Relaxed structures: ZrO2

Films of ZrO2 with (100) faces were cut to different thicknesses. Each has the bulk's composition, and bare surfaces. The in-plane lattice was held at the bulk's, and all atoms relaxed.

ZrO2 (Pca21), relaxed in PBE (GPAW):
{"group": "Pca2_1", "cell": {"a": 5.309, "b": 5.085, "c": 5.114}, "sites": [["O", "4a", 0.1355, 0.935, 0.1046], ["O", "4a", 0.2261, 0.4654, 0.5014], ["Zr", "4a", 0.0307, 0.7341, 0.7499]]}

The (100) surface of ZrO2 (Pca21), 5.3 Å film, relaxed in PBE (GPAW):
12
Lattice="5.0847 0 0 0 5.1141 0 0 0 18.072" pbc="T T F"
O 0.001 2.374 6.771
O 2.542 4.936 6.771
Zr 3.813 1.098 7.688
Zr 1.271 3.655 7.682
O 2.544 2.381 8.566
O 5.083 4.928 8.565
O 5.083 2.371 9.507
O 2.544 4.939 9.506
Zr 1.271 1.098 10.39
Zr 3.813 3.655 10.384
O 2.542 2.379 11.301
O 0.001 4.931 11.301

The (100) surface of ZrO2 (Pca21), 8.0 Å film, relaxed in PBE (GPAW):
18
Lattice="5.0847 0 0 0 5.1141 0 0 0 20.7342" pbc="T T F"
O 0.036 2.266 6.684
O 2.51 5.045 6.683
Zr 1.272 3.656 7.465
Zr 3.814 1.098 7.708
O 2.64 2.612 8.447
O 4.988 4.697 8.446
O 2.604 0.067 9.464
O 5.021 2.127 9.466
Zr 3.813 3.655 10.137
Zr 1.272 1.098 10.597
O 2.481 2.624 11.27
O 0.063 4.684 11.268
O 2.445 0.055 12.287
O 0.097 2.14 12.288
Zr 1.27 3.655 13.027
Zr 3.812 1.099 13.269
O 5.049 4.823 14.05
O 2.575 2.488 14.051

The (100) surface of ZrO2 (Pca21), 10.6 Å film, relaxed in PBE (GPAW):
24
Lattice="5.0847 0 0 0 5.1141 0 0 0 23.3964" pbc="T T F"
O 0.037 2.25 6.58
O 2.506 5.061 6.579
Zr 1.272 3.655 7.334
Zr 3.814 1.098 7.618
O 2.648 2.64 8.326
O 4.978 4.668 8.325
O 2.62 0.105 9.385
O 5.006 2.088 9.386
Zr 3.814 3.654 10.004
Zr 1.272 1.098 10.55
O 2.434 2.709 11.16
O 0.107 4.604 11.158
O 2.434 0.152 12.237
O 0.107 2.047 12.238
Zr 1.272 3.655 12.846
Zr 3.814 1.097 13.393
O 2.62 2.663 14.011
O 5.006 4.645 14.011
O 2.648 0.083 15.071
O 4.978 2.111 15.072
Zr 3.814 3.655 15.779
Zr 1.272 1.098 16.062
O 2.506 2.504 16.817
O 0.037 4.807 16.817
